Crystal record: RuIrNi3Al5 (Cm)

This crystal was derived from Ir2Cu3Al5 (C2/m; itself made from AlCu by substitution) by replacing 50% of the Ir by Ru in an ordered pattern, then replacing Cu by Ni.

Structure relaxed by r2SCAN in our DFT code. Relaxed separately: the hybrid HSE06 (our DFT code) and the machine-learned potential SevenNet-0.

Computing times, on virtual CPUs of a shared AMD EPYC server
Method | k-points | One run
r2SCAN (our DFT code) | 9×9×9 | 3 min on 2 CPUs
r2SCAN (VASP) | 9×9×9 | not given
HSE06 (our DFT code) | 9×9×9 | 2.4 min on 16 CPUs
SevenNet-0 | n/a | under 1 s on 1 CPU
One run is the wall time to compute the 10-atom cell from scratch, at fixed geometry with those k-points, plus any analysis of its bands, orbitals and charges, which differs between methods.

The properties listed below are for a state with no moment on Ni. HSE06 tends to make a metal's bands too wide and its moments too large, so a GGA is often nearer to measurement. The density of states is a broadened average over interpolated bands, and can be 20% or more from the value at the Fermi level itself.

Property | Method and value
Formation energy (eV/atom) | r2SCAN gives −0.587, HSE06 gives −0.649, SevenNet-0 gives −0.640
Volume per atom (Å³) | r2SCAN gives 13.47, HSE06 gives 13.38, SevenNet-0 gives 13.97
Bulk modulus (GPa) | SevenNet-0 gives 113
Density of states at E_F (states/eV per atom) | r2SCAN gives 0.48, HSE06 gives 0.34

It has no band gap in r2SCAN. It has none in HSE06 either.

At 0 K, SevenNet-0 finds no imaginary vibration in a supercell of 80 atoms.

The crystal is monoclinic (Cm). Its primitive cell in JSON:
{"lattice_angstrom": [[0.0, -3.9768, 0.0], [-5.7011, 1.9884, -0.0189], [-1.9762, 1.9884, -5.9484]], "species": ["Al", "Al", "Al", "Al", "Al", "Ni", "Ni", "Ni", "Ru", "Ir"], "fractional": [[0.5003, 0.5017, 0.4989], [0.1499, 0.4521, 0.8478], [0.8518, 0.55, 0.1535], [0.3799, 0.9842, 0.7757], [0.6179, 0.0135, 0.2223], [0.9999, 0.0006, 0.9991], [0.2513, 0.2555, 0.2471], [0.7478, 0.7414, 0.7542], [0.1179, 0.7833, 0.4525], [0.8833, 0.2177, 0.5489]]}